Relaxed structures: Mo2V2Se3Te5

In a sheet of Mo2V2Se3Te5, every V atom was replaced by Zr, Nb or Ta. Each began in the structure of Mo2V2Se3Te5, and the atoms and the in-plane lattice relaxed within its symmetry.

A sheet of Mo2V2Se3Te5, relaxed in PBE+D3(BJ) (VASP):
12
Lattice="6.1723 0 0 0 3.3068 0 0 0 23.2462" pbc="T T F"
Se 3.867 1.653 6.443
Se 0.825 0 6.945
Mo 4.588 0 8.195
V 2.183 1.653 8.284
Se 6.068 1.653 9.515
Te 2.872 0 10.259
Te 5.703 0 12.613
Te 2.567 1.653 13.337
Mo 5.001 1.653 14.627
V 1.033 0 14.817
Te 3.433 0 16.248
Te 0.401 1.653 16.816

A sheet of Mo2Zr2Se3Te5, unstable to distortion according to a learned potential, relaxed in PBE+D3(BJ) (VASP):
12
Lattice="6.1713 0 0 0 3.5892 0 0 0 23.682" pbc="T T F"
Se 1.089 0 6.639
Se 4.357 1.795 6.756
Zr 2.141 1.795 8.239
Mo 5.259 0 8.392
Se 0.103 1.795 9.963
Te 3.266 0 10.234
Te 2.197 1.795 13.139
Te 5.226 0 13.196
Mo 4.221 1.795 15.025
Zr 1.155 0 15.086
Te 3.292 0 16.913
Te 0.058 1.795 17.013

A sheet of Mo2Nb2Se3Te5, relaxed in PBE+D3(BJ) (VASP):
12
Lattice="6.3207 0 0 0 3.3593 0 0 0 23.5936" pbc="T T F"
Se 4 1.68 6.544
Se 0.715 0 6.945
Mo 4.652 0 8.333
Nb 2.154 1.68 8.378
Se 6.085 1.68 9.673
Te 2.931 0 10.439
Te 5.849 0 12.806
Te 2.755 1.68 13.471
Mo 5.165 1.68 14.847
Nb 1.139 0 15.041
Te 3.625 0 16.487
Te 0.398 1.68 17.112

A sheet of Mo2Ta2Se3Te5, relaxed in PBE+D3(BJ) (VASP):
12
Lattice="6.3026 0 0 0 3.3653 0 0 0 23.5936" pbc="T T F"
Se 3.966 1.683 6.521
Se 0.71 0 6.924
Mo 4.623 0 8.316
Ta 2.129 1.683 8.348
Se 6.054 1.683 9.661
Te 2.9 0 10.422
Te 5.845 0 12.819
Te 2.764 1.683 13.487
Mo 5.167 1.683 14.872
Ta 1.147 0 15.056
Te 3.628 0 16.51
Te 0.42 1.683 17.14

A sheet of Mo2Ta2Se3Te5, held on the lattice of Mo2V2Se3Te5, relaxed in PBE+D3(BJ) (VASP):
12
Lattice="6.1722 0 0 0 3.3069 0 0 0 23.2462" pbc="T T F"
Se 3.752 1.653 6.202
Se 0.555 0 6.578
Mo 4.397 0 8.016
Ta 1.932 1.653 8.061
Se 5.799 1.653 9.428
Te 2.728 0 10.167
Te 5.842 0 12.762
Te 2.829 1.653 13.36
Mo 5.178 1.653 14.852
Ta 1.27 0 15.008
Te 3.692 0 16.545
Te 0.567 1.653 17.12
